MgTiS3 (C2/c)

This crystal was derived from MgSiO3 (C2/c) by replacing O by S, then replacing Si by Ti.

Method
The geometry is from r2SCAN (VASP, 500 eV cutoff) under symmetry constraints. Single-point runs followed with the hybrid HSE06 (VASP). Values from PBEsol (GPAW) and the machine-learned potential MACE-MPA-0 follow a separate relaxation.

Computing times, on virtual CPUs of a shared AMD EPYC server
Method | k-points | One run
r2SCAN (VASP) | 3×3×4 | not given
r2SCAN (GPAW) | 3×3×4 | 13 min on 8 CPUs
PBEsol (GPAW) | 3×3×4 | 6.1 min on 4 CPUs
SCAN (VASP) | 3×3×4 | not given
TASK (VASP) | 3×3×4 | not given
r2SCAN0 (VASP) | 2×2×2 | not given
HSE06 (VASP) | 2×2×3 | not given
MACE-MPA-0 | n/a | under 1 s on 1 CPU
PBEsol+DMFT (w2dynamics) | 6×4×4 | not given
One run is the wall time to compute the 20-atom cell from scratch, at fixed geometry with those k-points, plus any analysis of its bands, orbitals and charges, which differs between methods. Semilocal runs correct the energies, forces and stresses of HSE06 (VASP) for a coarse k-mesh, and a single run's time leaves them out. DMFT's k-points and times are for primitive cells, which can have fewer atoms, and one run covers its bands and all the iterations of its loop.

The formation energy's elemental references include the S8 molecule. The HSE06 k-mesh is coarse, which can put its gap about 0.05 eV off.

Structure
Monoclinic, C2/c (No. 15), with a = 12.165 Å, b = 11.226 Å, c = 6.505 Å, β = 102.2°
S 8f (0.1247, 0.7463, 0.122), 8f (0.1142, 0.0874, 0.131), 8f (0.1299, 0.4184, 0.110)
Mg 4e (0, 0.0917, 3/4), 4e (0, 0.2584, 1/4)
Ti 8f (0.3060, 0.0875, 0.199)

Mg has 6 S at 2.57 to 2.68 Å; Ti has 4 S at 2.20 to 2.31 Å.

Properties
Band gap (eV): r2SCAN gives 1.62, HSE06 gives 2.35, PBEsol gives 1.35
Formation energy (eV/atom): r2SCAN gives −1.420, PBEsol gives −1.219, MACE-MPA-0 gives −1.178
Volume per atom (Å³): r2SCAN gives 21.70, PBEsol gives 21.20, MACE-MPA-0 gives 21.98
Bulk modulus (GPa): MACE-MPA-0 gives 46
Harmonic-mean electron mass (m_e): PBEsol gives 1.950

In r2SCAN the gap is nearly direct; the valence edge is mainly S p; the conduction edge is mainly Ti d. r2SCAN0 typically makes a semiconductor's gap 0.7 eV too wide. The hybrid r2SCAN0 in the program VASP disagrees on the band gap, giving 3.22 eV. Dynamical mean-field theory (PBEsol+DMFT in w2dynamics; U = 3.7 eV and J = 0.57 eV on Ti d; a static U of 3 eV on S p) describes the paramagnet at 600 K. Such results depend on U and J, and a gap is typically 0.6 eV off. The paramagnet is an insulator, whose states are 10% Ti d just below the gap and 82% just above. It has a gap of about 1.6 eV and no large unscreened d moment.

Stability
At 0 K, MACE-MPA-0 finds no imaginary vibration in a supercell of 40 atoms.